Relaxed structures: GaAl3O6

In GaAl3O6, one Ga atom in 4 was replaced by Si, Sn or Hg. All runs used one cell of 40 atoms, in which the atoms and the lattice relaxed.

Si substituting for Ga in GaAl3O6 (R3), 1 in 4, relaxed in PBE (VASP):
{"group": "R3", "cell": {"a": 9.756, "c": 13.265}, "sites": [["Al", "3a", 0, 0, 0.1459], ["Al", "3a", 0, 0, 0.6468], ["Al", "3a", 0, 0, 0.8517], ["Al", "9b", 0.0011, 0.5027, 0.6465], ["Al", "9b", 0.0013, 0.4987, 0.8541], ["Al", "9b", 0.0034, 0.5001, 0.152], ["Ga", "9b", 0.0033, 0.4997, 0.3621], ["O", "9b", 0.0001, 0.6566, 0.2436], ["O", "9b", 0.01, 0.1751, 0.5805], ["O", "9b", 0.0252, 0.8411, 0.0843], ["O", "9b", 0.0258, 0.3424, 0.0864], ["O", "9b", 0.1488, 0.0023, 0.2522], ["O", "9b", 0.1571, 0.1419, 0.7501], ["O", "9b", 0.1619, 0.4883, 0.5801], ["O", "9b", 0.1673, 0.1601, 0.4099], ["Si", "3a", 0, 0, 0.3499]]}

Sn substituting for Ga in GaAl3O6 (R3), 1 in 4, spin-polarized, relaxed in PBE (VASP):
{"group": "R3", "cell": {"a": 9.854, "c": 13.305}, "sites": [["Al", "3a", 0, 0, 0.1508], ["Al", "3a", 0, 0, 0.6447], ["Al", "3a", 0, 0, 0.8504], ["Al", "9b", 0.0025, 0.5032, 0.8525], ["Al", "9b", 0.0065, 0.5029, 0.646], ["Al", "9b", 0.1691, 0.3387, 0.4856], ["Ga", "9b", 0.1654, 0.8319, 0.6938], ["O", "9b", 0.0113, 0.1755, 0.5776], ["O", "9b", 0.0147, 0.6765, 0.582], ["O", "9b", 0.0189, 0.845, 0.0833], ["O", "9b", 0.0216, 0.3423, 0.0818], ["O", "9b", 0.1364, 0.6807, 0.0852], ["O", "9b", 0.1507, 0.1444, 0.7495], ["O", "9b", 0.162, 0.005, 0.2447], ["O", "9b", 0.1662, 0.489, 0.5791], ["Sn", "3a", 0, 0, 0.3709]]}

Hg substituting for Ga in GaAl3O6 (R3), 1 in 4, spin-polarized, relaxed in PBE (VASP):
{"group": "R3", "cell": {"a": 9.847, "c": 13.342}, "sites": [["Al", "3a", 0, 0, 0.1525], ["Al", "3a", 0, 0, 0.6452], ["Al", "3a", 0, 0, 0.8509], ["Al", "9b", 0.0011, 0.5023, 0.8529], ["Al", "9b", 0.0046, 0.5013, 0.6463], ["Al", "9b", 0.1689, 0.3386, 0.4859], ["Ga", "9b", 0.1656, 0.8317, 0.6934], ["Hg", "3a", 0, 0, 0.3717], ["O", "9b", 0.012, 0.1755, 0.5778], ["O", "9b", 0.0136, 0.6757, 0.5829], ["O", "9b", 0.0192, 0.8449, 0.0828], ["O", "9b", 0.0214, 0.3433, 0.0811], ["O", "9b", 0.1351, 0.6816, 0.0869], ["O", "9b", 0.1506, 0.1448, 0.7499], ["O", "9b", 0.1664, 0.4887, 0.5794], ["O", "9b", 0.1668, 0.0069, 0.2407]]}
